Relaxed structures: FeRh2Ge

Films of FeRh2Ge with (100) faces were cut to different thicknesses. Each has the bulk's composition, and bare surfaces. Indices refer to the conventional cell of the ordered crystal (I4/mmm). The in-plane lattice was held at the bulk's, and all atoms relaxed.

FeRh2Ge (I4/mmm), spin-polarized, relaxed in r2SCAN:
{"group": "I4/mmm", "cell": {"a": 3.995, "c": 6.757}, "sites": [["Fe", "2a", 0, 0, 0], ["Ge", "2b", 0, 0, 0.5], ["Rh", "4d", 0, 0.5, 0.25]]}

The (100) surface of FeRh2Ge (I4/mmm), 4.0 Å film, spin-polarized, relaxed in PBEsol:
8
Lattice="3.9513 0 0 0 6.7484 0 0 0 14.9755" pbc="T T F"
Ge 1.976 0 6.512
Fe 1.976 3.374 6.457
Rh 0 1.586 6.563
Rh 0 5.163 6.563
Rh 1.976 1.788 8.413
Rh 1.976 4.96 8.413
Fe 0 0 8.519
Ge 0 3.374 8.464

The (100) surface of FeRh2Ge (I4/mmm), 4.0 Å film, spin-polarized, relaxed in r2SCAN:
8
Lattice="3.9945 0 0 0 6.7576 0 0 0 14.9755" pbc="T T F"
Fe 1.997 3.379 6.419
Ge 1.997 0 6.513
Rh 0 1.553 6.558
Rh 0 5.205 6.558
Rh 1.997 1.826 8.417
Rh 1.997 4.932 8.417
Ge 0 3.379 8.463
Fe 0 0 8.557

The (100) surface of FeRh2Ge (I4/mmm), 5.9 Å film, spin-polarized, relaxed in PBEsol:
12
Lattice="3.9513 0 0 0 6.7484 0 0 0 16.9511" pbc="T T F"
Fe 1.976 3.374 6.432
Ge 1.976 0 6.486
Rh 0 1.648 6.572
Rh 0 5.1 6.572
Fe 0 0 8.476
Rh 1.976 1.756 8.476
Ge 0 3.374 8.476
Rh 1.976 4.992 8.476
Rh 0 1.648 10.38
Rh 0 5.1 10.38
Ge 1.976 0 10.466
Fe 1.976 3.374 10.519

The (100) surface of FeRh2Ge (I4/mmm), 5.9 Å film, spin-polarized, relaxed in r2SCAN:
12
Lattice="3.9945 0 0 0 6.7576 0 0 0 16.9511" pbc="T T F"
Ge 1.997 0 6.441
Fe 1.997 3.379 6.39
Rh 0 1.603 6.546
Rh 0 5.154 6.546
Fe 0 0 8.476
Rh 1.997 1.795 8.476
Ge 0 3.379 8.476
Rh 1.997 4.963 8.476
Rh 0 1.603 10.405
Rh 0 5.154 10.405
Ge 1.997 0 10.51
Fe 1.997 3.379 10.561

The (100) surface of FeRh2Ge (I4/mmm), 7.9 Å film, spin-polarized, relaxed in PBEsol:
16
Lattice="3.9513 0 0 0 6.7484 0 0 0 18.9266" pbc="T T F"
Ge 1.976 0 6.436
Fe 1.976 3.374 6.49
Rh 0 1.626 6.563
Rh 0 5.123 6.563
Ge 0 3.374 8.408
Fe 0 0 8.474
Rh 1.976 1.686 8.492
Rh 1.976 5.063 8.492
Rh 0 1.689 10.435
Rh 0 5.06 10.435
Ge 1.976 0 10.519
Fe 1.976 3.374 10.452
Fe 0 0 12.437
Rh 1.976 1.749 12.364
Rh 1.976 5 12.364
Ge 0 3.374 12.491

The (100) surface of FeRh2Ge (I4/mmm), 7.9 Å film, spin-polarized, relaxed in r2SCAN:
16
Lattice="3.9945 0 0 0 6.7576 0 0 0 18.9266" pbc="T T F"
Ge 1.997 0 6.38
Fe 1.997 3.379 6.397
Rh 0 1.582 6.523
Rh 0 5.176 6.523
Ge 0 3.379 8.362
Fe 0 0 8.481
Rh 1.997 1.728 8.469
Rh 1.997 5.03 8.469
Fe 1.997 3.379 10.446
Rh 0 1.651 10.457
Rh 0 5.107 10.457
Ge 1.997 0 10.565
Rh 1.997 1.797 12.404
Rh 1.997 4.961 12.404
Fe 0 0 12.53
Ge 0 3.379 12.546
